Relaxed structures from a DFT study of C on Al's site in MgAl2O4 (Fd-3m)

They can include metastable forms and reference structures, such as a clean host or a free molecule. Learned potentials proposed many of the starting structures, and made any amorphous part.

A periodic cell (Al23CMg12O48, charge +1), relaxed in r2SCAN:
84
Lattice="-8.0847 -4.0424 4.0424 -4.0424 4.0424 8.0847 -4.0424 8.0847 -4.0424" pbc="T T T"
Al -4.035 6.222 -2.091
O -5.931 6.218 -1.938
O -4.169 6.153 -0.158
O -9.955 3.947 -0.116
O -5.974 7.978 -0.114
Al -2.002 2.037 -0.014
Al -8.098 4.038 -0.018
O -7.973 5.933 0.014
Al -6.062 6.074 -0.038
O -3.919 1.922 0.09
O -6.189 4.182 0.116
Mg -7.072 0.993 0.992
Mg -11.096 5.041 0.991
Mg -7.091 9.112 1.017
O -3.929 0.136 1.887
O -2.138 1.943 1.892
O -7.998 4.233 1.95
O -6.204 5.988 1.902
Al -8.078 6.14 1.853
O -8.249 7.914 1.919
Al -2.029 0.05 2.013
O -10.271 1.852 1.99
Al -4.042 2.051 2.009
Al -6.072 4.083 2.026
O -5.965 2.167 2.097
O -4.16 3.963 2.111
O -8.099 -0.12 2.165
O -12.24 4.026 2.176
O -9.985 6.18 2.212
Mg -5.045 -0.984 2.985
Mg -9.078 2.996 3.007
Mg -5.061 7.084 3.038
O -8.173 -1.91 3.944
O -9.981 -0.106 3.902
O -4.159 2.155 3.907
O -5.961 3.958 3.922
Al -8.059 -0.007 4.043
Al -6.058 2.042 4.009
Al -4.025 4.06 4.027
Al -10.259 5.9 3.999
O -6.176 0.122 4.086
Al -12.182 4.011 4.06
O -10.215 4.102 4.136
O -7.961 1.908 4.161
O -12.052 5.95 4.153
O -8.227 6.393 4.2
O -9.782 7.945 4.184
O -5.945 8.25 4.223
O -7.926 10.212 4.219
C -8.65 7.528 4.688
Mg -11.109 1.018 5.019
Mg -6.994 5.036 5.119
Mg -11.144 9.169 5.107
O -8.17 8.018 5.773
Al -5.977 0.019 5.916
O -12.01 4.13 5.933
O -3.92 4.161 5.936
O -10.229 5.916 5.912
O -7.888 0.092 5.988
O -6.14 1.9 5.951
Al -8.052 2.015 6.059
Al -10.104 3.996 6.061
Al -12.154 6.049 6.084
O -12.21 7.955 6.137
Al -14.135 8.073 6.057
O -9.968 2.107 6.16
O -8.186 3.936 6.151
O -14.031 6.168 6.17
O -5.91 6.203 6.166
Mg -9.101 -1.002 7.053
Mg -5.021 3.038 7.075
Mg -9.242 6.955 7.208
O -8.168 2.134 7.956
O -9.975 3.934 7.954
O -12.188 6.208 7.976
Al -10.093 2.007 8.072
Al -8.064 4.049 8.071
Al -14.21 6.009 8.066
O -10.201 0.105 8.181
O -11.994 1.918 8.184
O -6.167 4.178 8.175
O -10.18 1.899 9.977
Al -13.974 4.05 10.045
Al -12.077 2.011 10.106

A periodic cell (Al23CMg12O48, charge -1), relaxed in r2SCAN:
84
Lattice="-8.0847 -4.0424 4.0424 -4.0424 4.0424 8.0847 -4.0424 8.0847 -4.0424" pbc="T T T"
Al -6.057 8.091 -2.015
O -5.91 6.169 -1.936
Al -3.993 6.15 -1.941
O -9.994 3.947 -0.111
O -4.158 6.169 -0.089
O -5.959 7.95 -0.119
Al -2.01 2.03 0.001
Al -8.033 4.04 -0.032
O -7.935 5.883 0.026
Al -6.072 6.048 -0.009
O -3.908 1.926 0.097
O -6.095 4.137 0.062
Mg -7.043 1.043 1.029
Mg -11.149 5.056 0.978
Mg -7.077 9.076 1.017
O -7.918 4.095 1.813
O -8.286 7.865 1.78
O -3.915 0.123 1.915
O -2.108 1.927 1.914
O -6.168 5.943 1.901
O -10.155 1.991 1.974
Al -4.017 2.04 2.03
Al -6.045 4.046 2.003
Al -8.114 6.074 2.034
O -8.185 -0.083 2.125
Al -10.026 0.067 2.098
O -5.913 2.146 2.129
O -12.239 3.949 2.134
O -4.127 3.948 2.136
O -10.05 6.11 2.078
Al -10.076 8.047 2.052
Mg -5.027 -0.983 3.102
Mg -9.04 3.201 3.087
Mg -5.137 7.072 3.08
O -8.3 5.774 3.828
O -10.347 7.865 3.842
O -8.212 -1.893 3.916
O -10.004 -0.083 3.94
O -4.128 2.146 3.935
O -5.925 3.935 3.935
Al -8.078 0.041 4.049
Al -6.053 2.024 4.05
Al -4.035 4.043 4.05
Al -10.094 6.073 4.013
O -6.235 0.145 4.095
Al -12.159 4.041 4.096
O -7.975 1.973 4.153
O -10.315 4.095 4.209
O -12.101 5.883 4.192
O -6.204 8.295 4.257
O -7.879 9.965 4.251
C -7.773 8.389 4.364
Mg -7.078 5.039 5.049
Mg -11.098 1.043 5.084
Mg -11.111 9.076 5.051
O -8.034 0.145 5.893
O -7.873 8.295 5.914
O -6.168 1.907 5.959
O -12.064 4.136 6.032
O -3.935 4.149 5.982
O -10.226 5.944 5.959
Al -8.078 2.024 6.074
Al -10.125 4.046 6.082
Al -12.136 6.048 6.055
Al -14.142 8.089 6.071
O -9.999 2.146 6.214
O -8.193 3.935 6.202
O -14.063 6.168 6.217
O -5.964 6.214 6.163
O -12.246 7.95 6.169
Mg -9.048 7.071 6.99
Mg -9.026 -0.983 7.101
Mg -5.031 2.962 7.097
O -8.193 2.147 8
O -9.991 3.948 8
O -12.215 6.169 7.969
Al -10.097 2.04 8.111
Al -8.078 4.043 8.092
Al -14.069 6.146 8.133
O -10.212 0.123 8.213
O -12.03 1.925 8.22
O -6.145 4.15 8.192
O -10.213 1.926 10.02
Al -12.125 2.029 10.117

A periodic cell (Al23CMg12O48, atomic moments summing to 0.7 μB), relaxed in r2SCAN:
84
Lattice="-8.0847 -4.0424 4.0424 -4.0424 4.0424 8.0847 -4.0424 8.0847 -4.0424" pbc="T T T"
Al -4.043 6.157 -2.101
O -5.941 6.203 -1.934
O -4.164 6.144 -0.157
O -9.942 3.959 -0.117
O -5.96 7.978 -0.109
Al -2.018 2.03 -0.01
Al -8.079 4.044 -0.015
O -7.959 5.924 0.045
Al -6.06 6.069 -0.024
O -3.935 1.921 0.1
O -6.166 4.167 0.117
Mg -7.093 0.993 0.996
Mg -11.104 5.026 0.996
Mg -7.078 9.112 1.02
O -3.934 0.128 1.905
O -2.144 1.936 1.903
O -6.186 5.972 1.909
Al -8.078 6.135 1.928
O -8.252 7.914 1.875
Al -2.024 0.033 2.021
O -10.263 1.863 1.985
Al -4.052 2.041 2.016
Al -6.072 4.067 2.026
O -7.985 4.215 1.952
O -5.972 2.151 2.116
O -4.161 3.953 2.124
O -8.134 -0.123 2.174
O -12.244 4.003 2.176
O -10.001 6.163 2.187
Mg -5.042 -0.991 3.032
Mg -9.089 3.006 3.013
Mg -5.056 7.078 3.034
O -8.192 -1.918 3.949
O -10.01 -0.115 3.903
O -4.16 2.151 3.919
O -5.966 3.951 3.933
Al -6.067 2.029 4.028
Al -4.033 4.054 4.039
Al -10.187 5.97 4.036
Al -8.08 -0.008 4.05
O -6.202 0.119 4.111
Al -12.152 4.022 4.05
O -10.208 4.121 4.148
O -8.243 6.341 4.106
O -9.826 7.921 4.098
O -7.978 1.909 4.167
O -12.029 5.953 4.163
O -5.914 8.263 4.208
O -7.908 10.255 4.204
C -8.473 7.693 4.44
Mg -11.115 1.016 5.032
Mg -7.051 5.063 5.082
Mg -11.103 9.122 5.07
O -8.134 8.043 5.737
O -12.01 4.126 5.934
O -3.92 4.164 5.941
O -10.23 5.913 5.948
Al -5.986 0.006 5.984
O -7.916 0.098 5.994
O -6.156 1.904 5.957
Al -8.064 2.015 6.067
Al -10.106 4.012 6.068
Al -12.137 6.053 6.086
O -12.208 7.964 6.138
Al -14.128 8.082 6.067
O -9.978 2.111 6.171
O -8.188 3.932 6.166
O -14.024 6.179 6.166
O -5.931 6.185 6.165
Mg -9.096 -1.015 7.069
Mg -5.036 3.044 7.07
Mg -9.167 7.02 7.117
O -8.172 2.128 7.97
O -9.985 3.923 7.971
O -12.196 6.219 7.98
Al -10.095 2.009 8.085
Al -8.077 4.046 8.084
Al -14.193 6.021 8.07
O -10.204 0.107 8.189
O -11.999 1.912 8.189
O -6.18 4.171 8.186
O -10.189 1.91 9.992
Al -14.051 4.042 10.031
Al -12.095 2.018 10.11

A periodic cell (Al23CMg12O48, charge -1), relaxed in r2SCAN:
84
Lattice="-8.0847 -4.0424 4.0424 -4.0424 4.0424 8.0847 -4.0424 8.0847 -4.0424" pbc="T T T"
Al -4.014 6.064 -2.08
O -5.925 6.212 -1.964
Al -2.104 4.023 -1.935
O -3.845 4.31 -1.764
O -5.956 8.006 -0.154
O -9.951 4.083 -0.13
Al -6.002 6.068 -0.098
O -4.113 6.286 -0.127
Al -1.992 2.024 0.036
Al -8.046 4.09 -0.043
O -6.162 4.123 0.035
O -7.915 5.954 -0.012
O -3.93 1.915 0.099
Mg -7.052 9.177 0.938
Mg -7.121 1.048 1.004
Mg -11.078 5.127 1.052
O -6.068 5.953 1.746
O -8.308 8.028 1.696
O -10.099 1.885 1.826
O -3.933 0.14 1.905
O -2.126 1.936 1.916
Al -6.057 4.071 1.949
O -7.941 4.236 1.88
Al -8.001 6.239 1.858
Al -2 0.024 2.006
Al -4.051 2.052 1.99
O -8.265 -0.111 2.069
O -5.971 2.167 2.097
O -12.212 3.998 2.127
O -4.148 3.962 2.093
Al -10.066 8.139 2.055
O -9.884 6.144 2.205
Mg -5.016 7.003 2.94
Mg -9.099 3.121 2.99
Mg -5.048 -0.95 3.055
C -7.501 6.825 3.753
O -8.153 -1.89 3.941
O -4.171 2.193 3.887
O -5.961 3.99 3.881
O -10.204 7.958 3.86
O -9.937 -0.115 3.992
Al -8.089 0.037 4.02
Al -6.086 2.048 4.009
Al -12.139 4.087 4.018
Al -4.045 4.07 4.01
O -6.252 0.169 4.065
O -8.01 1.98 4.126
Al -10.185 6.164 4.083
O -6.501 7.598 4.149
O -10.212 4.222 4.166
O -12.091 5.96 4.158
O -7.873 10.19 4.197
O -8.257 6.315 4.681
Mg -11.146 1.025 4.963
Mg -11.105 9.117 5.035
Mg -6.947 4.894 5.248
O -7.974 0.147 5.907
O -6.207 1.995 5.917
O -3.942 4.176 5.935
Al -8.119 2.029 6.048
O -12.064 4.182 5.958
O -10.328 5.967 6
Al -10.15 4.069 6.064
Al -12.182 6.086 6.067
O -12.256 7.993 6.142
O -10.045 2.145 6.16
O -8.253 3.926 6.204
O -14.078 6.22 6.196
O -5.928 6.147 6.257
Mg -9.055 7.053 6.966
Mg -9.073 -0.95 7.052
Mg -5.019 2.998 7.093
O -8.225 2.151 7.973
O -10.033 3.958 7.981
O -12.315 6.188 7.966
Al -10.121 2.055 8.073
Al -8.105 4.054 8.101
Al -14.205 6.306 8.093
O -10.223 0.139 8.181
O -12.028 1.927 8.192
O -6.177 4.157 8.182
O -10.22 1.963 9.982
Al -10.103 0.069 10.081
Al -12.125 2.041 10.119

A periodic cell (Al51CMg26O104, charge +1), relaxed in r2SCAN:
182
Lattice="12.1271 4.0424 0 4.0424 0 12.1271 0 -12.1271 4.0424" pbc="T T T"
Mg 9.089 1.019 1.025
O 1.909 -2.13 1.914
O 9.992 -2.123 1.917
O 12.238 0.107 1.917
O 4.124 0.19 1.949
Al 2.025 -4.038 2.017
Al 8.074 -2.006 2.024
Al 6.053 0.021 2.035
Al 12.125 2.02 2.027
O 3.933 -4.143 2.133
O 6.155 -1.891 2.135
O 7.961 -0.096 2.139
O 10.219 2.129 2.137
Mg 7.074 -5.046 3.048
Mg 3.044 -1.03 3.014
Mg 11.124 -1.017 3.038
O 6.173 -8.197 3.934
O 3.929 -5.95 3.925
O 12.023 -5.947 3.934
O 2.128 -4.153 3.931
O 10.225 -4.148 3.942
O 7.964 -1.902 3.932
O 6.16 -0.093 3.936
O 12.009 2.111 3.939
Al 10.101 -6.067 4.044
Al 2.023 -6.049 4.015
Al 4.046 -4.043 4.047
Al 12.121 -4.038 4.02
Al 6.057 -2.022 4.047
Al 8.088 -0.001 4.049
Al 10.095 1.999 4.042
O 4.148 -10.247 4.072
Al 8.085 -8.082 4.053
O 1.881 -7.979 4.067
O 1.898 0.067 4.149
O 10.004 -7.973 4.15
O 8.2 -6.172 4.152
O 5.952 -3.923 4.156
O 4.148 -2.124 4.154
O 12.242 -2.138 4.167
O 10 0.091 4.156
O 8.2 1.897 4.163
Mg 9.09 -3.021 5.049
Mg 1 -11.122 5.058
Mg 5.05 -7.072 5.068
Mg 5.127 0.983 5.136
Mg 13.139 0.999 5.059
Al 4.049 -10.034 5.898
Al 2.092 -8.076 5.896
O 8.201 -7.977 5.948
O 10.001 -6.178 5.949
O 4.149 -3.924 5.948
O 5.921 -10.19 5.965
O 3.863 -8.263 5.956
O 1.94 -6.205 5.958
O 12.315 -3.961 5.987
O 5.948 -2.115 5.954
O 8.202 0.094 5.963
O 10.018 1.882 5.959
Al 10.097 -8.089 6.061
Al 8.079 -6.058 6.076
Al 6.067 -4.042 6.078
Al 4.041 -2.028 6.063
Al 12.151 -2.034 6.074
Al 10.122 -0.024 6.065
Al 8.13 2.001 6.084
Al 14.128 4.007 6.083
O 12.018 -8.191 6.195
O 6.176 -5.949 6.17
O 7.981 -4.142 6.162
O 2.123 -1.913 6.179
O 10.24 -1.936 6.18
O 3.914 -0.098 6.167
O 12.036 -0.13 6.179
O 2.132 -9.994 6.26
Mg 7.074 -9.079 7.088
Mg 3.051 -5.056 7.086
Mg 11.088 -5.036 7.056
Mg 7.087 -1.029 7.087
O 10.199 -8.212 7.98
O 7.996 -5.919 7.975
O 6.204 -4.132 7.978
O 3.926 -1.902 7.972
O 12.041 -1.925 7.978
O 10.233 -0.126 7.976
Al 1.861 -10.261 8.052
Al 12.07 -8.138 8.099
Al 6.009 -6.115 8.073
Al 8.081 -4.047 8.086
Al 10.112 -2.029 8.094
Al 4.049 -0.012 8.094
Al 12.137 0.003 8.088
Al 14.145 2.019 8.092
O 12.189 -6.181 8.191
O 10.007 -3.929 8.208
O 8.21 -2.133 8.205
O 5.956 0.109 8.183
O 14.037 0.119 8.205
O 12.237 1.915 8.197
O 3.887 -9.786 8.265
O 2.335 -8.236 8.257
O 6.171 -7.926 8.278
O 4.199 -5.963 8.277
C 3.47 -8.651 8.756
Mg 9.085 -7.064 9.076
Mg 5.061 -3.03 9.075
Mg 9.111 0.992 9.1
Mg 13.11 -2.958 9.18
O 3.955 -8.161 9.836
O 12.22 -7.987 9.991
O 14.002 -6.204 9.97
O 8.195 -3.933 10.013
O 10.009 -2.134 10.009
O 4.155 0.111 9.997
O 12.235 0.112 10.003
O 14.026 1.932 10
Al 6.243 -8.075 10.058
O 5.896 -6.233 10.093
Al 12.086 -6.078 10.128
Al 4.051 -5.893 10.058
Al 10.097 -4.044 10.111
Al 8.086 -2.029 10.109
Al 6.068 -0.003 10.102
Al 14.139 0.04 10.125
Al 12.122 2.028 10.107
O 6.215 -9.977 10.223
O 10.211 -5.957 10.225
O 12.029 -4.165 10.216
O 6.172 -1.908 10.22
O 14.276 -1.872 10.225
O 7.978 -0.124 10.21
O 10.221 2.128 10.213
O 8.08 -8.209 10.268
O 3.924 -4.052 10.266
Mg 11.103 -9.103 11.127
Mg 7.064 -5.059 11.125
Mg 11.107 -0.995 11.133
Mg 15.165 3.031 11.12
Mg 2.893 -9.225 11.265
O 7.992 -10.005 12.038
O 6.175 -8.204 11.987
O 14.253 -8.179 12.019
O 3.924 -5.958 11.985
O 12.034 -5.951 12.023
O 10.223 -4.151 12.021
O 7.974 -1.902 12.034
O 6.175 -0.101 12.023
O 14.251 -0.096 12.038
O 12.014 2.127 12.023
Al 6.084 -10.104 12.129
Al 8.114 -8.088 12.148
Al 10.105 -6.062 12.14
Al 4.036 -4.019 12.149
Al 12.113 -4.031 12.143
Al 6.058 -2.019 12.127
Al 14.153 -1.998 12.136
Al 8.083 -0.009 12.112
Al 10.12 2.024 12.109
O 4.167 -10.226 12.235
O 8.202 -6.17 12.242
O 5.95 -3.925 12.24
O 14.022 -3.91 12.242
O 12.236 -2.123 12.236
O 10.021 -7.967 12.261
O 4.152 -2.111 12.261
O 9.986 0.116 12.259
Mg 5.061 -7.067 13.108
Mg 9.099 -3.033 13.14
Mg 13.122 -7.088 13.167
O 5.955 -10.218 14.031
O 8.205 -7.962 14.035
O 10.003 -6.163 14.046
O 12.232 -3.921 14.047
Al 8.092 -6.051 14.149
Al 4.051 -10.106 14.156
O 3.925 -8.189 14.236
Al 10.115 -8.076 14.161
O 6.172 -5.946 14.243
O 14.263 -5.944 14.248
Al 14.142 -4.028 14.161
O 12.016 -8.197 14.275
Mg 7.086 -9.087 15.114

A periodic cell (Al51CMg26O104, charge -1), relaxed in r2SCAN:
182
Lattice="12.1271 4.0424 0 4.0424 0 12.1271 0 -12.1271 4.0424" pbc="T T T"
Mg 9.095 1.019 0.996
O 1.919 -2.103 1.917
O 9.992 -2.139 1.907
O 12.233 0.149 1.918
O 4.207 0.161 1.898
Al 2.014 -4.031 2.013
Al 8.094 -2.022 2.006
Al 6.085 0.014 1.972
Al 12.129 2.042 2.023
O 3.925 -4.133 2.114
O 6.181 -1.899 2.118
O 7.994 -0.113 2.123
O 10.202 2.146 2.13
Mg 7.075 -5.044 3.021
Mg 11.112 -0.997 3.003
Mg 3.04 -0.938 3.015
O 6.206 -8.185 3.9
O 12.011 -5.965 3.938
O 3.927 -5.914 3.901
O 10.201 -4.156 3.911
O 2.122 -4.14 3.915
O 7.97 -1.906 3.923
O 6.181 -0.082 3.908
O 12.005 2.14 3.933
O 4.202 -10.261 4.041
Al 8.091 -8.076 4.018
Al 2.003 -6.072 4.023
Al 10.106 -6.056 4.044
Al 4.025 -4.024 4.022
Al 12.113 -4.03 4.02
Al 6.056 -2.004 4.014
Al 8.096 -0.005 4.033
Al 10.099 2.023 4.044
O 1.834 -7.959 4.085
O 5.953 -3.911 4.135
O 4.144 -2.105 4.133
O 12.209 -2.104 4.134
O 9.995 0.11 4.147
O 9.989 -7.964 4.161
O 8.185 -6.164 4.153
O 1.908 0.134 4.184
O 8.192 1.902 4.158
Mg 5.074 -7.024 4.998
Mg 9.107 -3.025 5.033
Mg 13.128 1.006 5.042
Mg 1.043 -11.094 5.081
Mg 5.18 0.85 5.253
O 3.827 -8.186 5.744
O 6.077 -10.232 5.797
Al 4.123 -9.965 5.904
O 1.892 -6.155 5.927
O 4.153 -3.917 5.936
O 12.206 -3.928 5.898
O 5.947 -2.085 5.926
O 8.182 -7.958 5.952
O 9.987 -6.159 5.962
Al 6.066 -3.995 6.032
Al 12.128 -2.03 6.046
O 8.188 0.096 5.952
O 9.989 1.902 5.954
Al 2.056 -8.072 6.092
Al 10.104 -8.067 6.071
Al 8.075 -6.051 6.059
Al 4.018 -2.029 6.059
Al 10.11 -0.007 6.061
Al 8.09 2.01 6.09
O 2.239 -10.077 6.248
O 12.013 -8.179 6.184
O 6.159 -5.926 6.192
O 7.976 -4.137 6.154
O 2.115 -1.919 6.168
O 10.21 -1.91 6.17
O 3.899 -0.143 6.21
O 12.01 -0.108 6.166
Mg 7.127 -9.174 6.993
Mg 3.048 -5.093 7.069
Mg 11.147 -5.035 7.07
Mg 7.09 -1.028 7.098
C 4.629 -9.376 7.797
O 1.898 -8.257 7.898
O 6.218 -4.024 7.949
O 10.182 -8.199 7.98
O 7.924 -5.952 7.957
O 3.925 -1.922 7.973
O 12.015 -1.912 7.971
O 10.221 -0.11 7.971
Al 1.937 -10.042 8.134
Al 12.108 -8.087 8.102
Al 5.997 -5.842 8.091
Al 8.11 -4.015 8.068
Al 10.123 -2.018 8.082
Al 4.029 -0.013 8.112
Al 12.14 -0.01 8.073
Al 14.15 2.004 8.073
O 5.638 -8.612 8.205
O 12.165 -6.216 8.212
O 9.996 -3.938 8.186
O 8.223 -2.123 8.194
O 5.956 0.086 8.214
O 14.044 0.101 8.18
O 12.245 1.904 8.179
O 4.238 -5.957 8.258
O 3.869 -9.886 8.719
Mg 9.049 -7.069 9.098
Mg 5.026 -3.021 9.111
Mg 13.159 -3.045 9.086
Mg 9.114 0.99 9.116
O 6.072 -6.245 9.903
O 12.199 -8.005 10.007
O 8.188 -3.932 9.985
O 9.996 -2.138 9.989
O 4.151 0.095 10.012
O 12.247 0.114 9.977
O 14.055 1.911 9.979
Al 14.113 -8.084 10.121
O 13.932 -6.187 10.059
Al 4.038 -6.1 10.072
Al 12.077 -6.077 10.12
Al 10.101 -4.04 10.104
Al 8.084 -2.026 10.106
Al 6.064 -0.011 10.127
Al 14.164 -0.006 10.099
Al 12.159 2.029 10.075
O 7.932 -8.227 10.195
Al 5.98 -8.134 10.217
O 10.178 -5.953 10.219
O 11.993 -4.152 10.213
O 6.171 -1.915 10.225
O 14.253 -1.903 10.221
O 7.975 -0.134 10.201
O 10.256 2.139 10.173
O 6.207 -10.05 10.327
O 3.94 -4.129 10.251
O 4.233 -7.847 10.383
Mg 3.049 -9.123 11.065
Mg 11.097 -9.115 11.131
Mg 7.066 -5.064 11.106
Mg 11.153 -1.036 11.082
Mg 15.146 3.034 11.127
O 8.021 -10.008 12.046
O 14.245 -8.213 12.027
O 11.979 -5.953 12.025
O 10.201 -4.142 12.013
O 7.978 -1.909 12.017
O 6.186 -0.108 12.03
O 14.239 -0.094 12.011
Al 10.154 1.998 12.043
O 12.06 2.141 11.968
O 6.239 -8.222 12.107
Al 8.096 -8.095 12.147
Al 10.087 -6.049 12.13
O 3.928 -5.876 12.068
Al 4.032 -4.024 12.132
Al 12.127 -4.043 12.113
Al 6.066 -2.013 12.135
Al 14.168 -2.024 12.118
Al 8.108 -0.006 12.11
Al 6.09 -10.125 12.194
O 9.991 -7.964 12.229
O 8.188 -6.173 12.234
O 14.027 -3.951 12.226
O 5.96 -3.916 12.233
O 4.151 -2.11 12.247
O 12.244 -2.137 12.232
O 10.024 0.071 12.181
O 4.154 -10.243 12.255
Mg 5.021 -7.087 13.097
Mg 13.139 -7.057 13.113
Mg 9.096 -3.02 13.133
O 9.991 -6.156 14.033
O 12.229 -3.93 14.029
O 5.963 -10.233 14.074
Al 10.119 -8.068 14.138
O 8.219 -7.964 14.054
Al 8.069 -6.054 14.139
Al 14.145 -4.054 14.124
Al 4.039 -10.112 14.156
O 3.912 -8.206 14.236
O 12.034 -8.179 14.231
O 6.158 -5.942 14.231
O 14.25 -5.968 14.261
Mg 7.083 -9.055 15.19

A periodic cell (Al51CMg26O104, atomic moments summing to 0.7 μB), relaxed in r2SCAN:
182
Lattice="12.1271 4.0424 0 4.0424 0 12.1271 0 -12.1271 4.0424" pbc="T T T"
Mg 9.093 1.017 1.014
O 1.909 -2.13 1.91
O 9.996 -2.128 1.908
O 12.238 0.105 1.909
O 4.138 0.171 1.945
Al 2.024 -4.039 2.015
Al 8.081 -2.01 2.017
Al 6.058 0.02 2.028
Al 12.126 2.021 2.02
O 3.932 -4.142 2.127
O 6.164 -1.893 2.129
O 7.97 -0.099 2.133
O 10.219 2.131 2.13
Mg 7.076 -5.046 3.039
Mg 3.033 -1.015 3.018
Mg 11.122 -1.016 3.031
O 6.181 -8.191 3.927
O 3.933 -5.941 3.921
O 12.023 -5.947 3.93
O 2.128 -4.15 3.927
O 10.228 -4.146 3.935
O 7.971 -1.899 3.926
O 6.164 -0.09 3.934
O 12.013 2.12 3.932
Al 8.089 -8.078 4.043
Al 2.025 -6.057 4.026
Al 10.109 -6.063 4.038
Al 4.047 -4.036 4.039
Al 12.128 -4.036 4.031
Al 6.061 -2.013 4.04
Al 8.088 0.004 4.044
Al 10.101 2.009 4.04
O 4.155 -10.255 4.093
O 1.874 -7.97 4.092
O 10.008 -7.973 4.144
O 8.206 -6.167 4.144
O 5.956 -3.916 4.145
O 4.15 -2.119 4.145
O 12.237 -2.129 4.165
O 1.903 0.088 4.153
O 10.003 0.098 4.152
O 8.205 1.9 4.154
Mg 9.103 -3.014 5.042
Mg 1.007 -11.115 5.058
Mg 5.059 -7.063 5.061
Mg 5.08 1.018 5.087
Mg 13.139 1.006 5.054
O 3.87 -8.257 5.903
O 8.207 -7.971 5.938
O 10.008 -6.172 5.943
O 4.154 -3.916 5.937
O 5.954 -2.112 5.945
O 5.938 -10.197 5.957
Al 4.047 -10.032 5.969
Al 2.095 -8.078 5.971
O 1.933 -6.188 5.955
O 12.298 -3.946 5.987
O 8.205 0.1 5.957
O 10.012 1.891 5.955
Al 10.103 -8.084 6.056
Al 8.088 -6.051 6.067
O 7.992 -4.133 6.15
Al 6.074 -4.033 6.068
Al 4.046 -2.02 6.058
Al 12.15 -2.029 6.073
Al 10.121 -0.014 6.064
Al 8.113 2.012 6.073
Al 14.132 4.022 6.077
O 2.122 -10.005 6.235
O 12.018 -8.192 6.185
O 6.189 -5.934 6.155
O 2.128 -1.91 6.173
O 10.238 -1.923 6.179
O 3.923 -0.1 6.165
O 12.033 -0.12 6.178
Mg 7.083 -9.08 7.072
Mg 3.049 -5.045 7.071
Mg 11.103 -5.043 7.064
Mg 7.082 -1.018 7.08
O 10.206 -8.203 7.973
O 8.011 -5.901 7.963
O 6.224 -4.114 7.963
O 3.933 -1.905 7.969
O 12.041 -1.92 7.982
O 10.232 -0.116 7.977
Al 1.929 -10.193 8.085
Al 12.094 -8.112 8.092
Al 6.029 -6.098 8.065
Al 8.093 -4.032 8.076
Al 10.118 -2.022 8.093
Al 4.047 -0.005 8.085
Al 12.139 0.004 8.087
Al 14.149 2.02 8.087
O 3.871 -9.843 8.155
O 2.283 -8.254 8.151
O 12.21 -6.177 8.196
O 10.013 -3.921 8.202
O 8.215 -2.12 8.198
O 5.955 0.113 8.186
O 14.037 0.122 8.197
O 12.237 1.917 8.195
O 6.223 -7.902 8.254
O 4.226 -5.907 8.253
C 3.641 -8.486 8.495
Mg 9.069 -7.071 9.073
Mg 5.057 -3.05 9.072
Mg 13.145 -3.008 9.133
Mg 9.103 0.999 9.1
O 3.986 -8.138 9.789
Al 6.175 -8.081 10.033
O 12.218 -7.99 9.991
O 14 -6.206 10
Al 4.048 -5.958 10.032
O 8.198 -3.927 10.006
O 10.005 -2.129 10.007
O 4.156 0.115 9.992
O 12.239 0.116 10
O 14.031 1.926 9.998
O 5.911 -6.219 10.076
Al 12.098 -6.077 10.12
Al 10.101 -4.042 10.107
Al 8.085 -2.025 10.105
Al 6.067 0.001 10.101
Al 14.148 0.025 10.114
Al 12.126 2.029 10.104
O 6.202 -9.987 10.209
O 10.207 -5.957 10.217
O 12.023 -4.16 10.214
O 6.17 -1.911 10.213
O 14.268 -1.886 10.21
O 7.976 -0.121 10.21
O 10.221 2.131 10.211
O 8.052 -8.209 10.264
O 3.924 -4.079 10.262
Mg 11.102 -9.099 11.125
Mg 7.067 -5.057 11.116
Mg 11.117 -1.001 11.124
Mg 15.169 3.031 11.113
Mg 2.965 -9.16 11.164
O 7.982 -10.006 12.031
O 6.158 -8.206 11.979
O 14.256 -8.191 12.02
O 3.923 -5.973 11.978
O 12.018 -5.954 12.022
O 10.219 -4.151 12.018
O 7.973 -1.902 12.028
O 6.172 -0.105 12.02
O 14.251 -0.108 12.031
O 12.017 2.131 12.018
Al 6.074 -10.101 12.121
Al 8.095 -8.088 12.137
Al 10.101 -6.063 12.132
Al 4.038 -4.035 12.134
Al 12.12 -4.038 12.131
Al 6.058 -2.02 12.122
Al 14.155 -2.013 12.121
Al 8.085 -0.003 12.121
O 4.158 -10.219 12.23
O 8.196 -6.17 12.241
O 5.953 -3.928 12.238
O 14.031 -3.927 12.231
O 12.239 -2.129 12.233
O 10.009 -7.97 12.256
O 4.152 -2.118 12.252
O 9.995 0.11 12.251
Mg 5.06 -7.07 13.111
Mg 13.134 -7.077 13.149
Mg 9.1 -3.029 13.136
O 5.958 -10.212 14.033
O 8.195 -7.967 14.035
O 9.998 -6.164 14.042
O 12.237 -3.924 14.04
Al 4.052 -10.1 14.147
Al 8.088 -6.054 14.148
Al 14.15 -4.034 14.148
O 3.928 -8.187 14.24
Al 10.111 -8.077 14.156
O 6.17 -5.947 14.245
O 12.021 -8.193 14.262
O 14.265 -5.946 14.25
Mg 7.085 -9.085 15.153
Al 10.111 -10.101 16.158
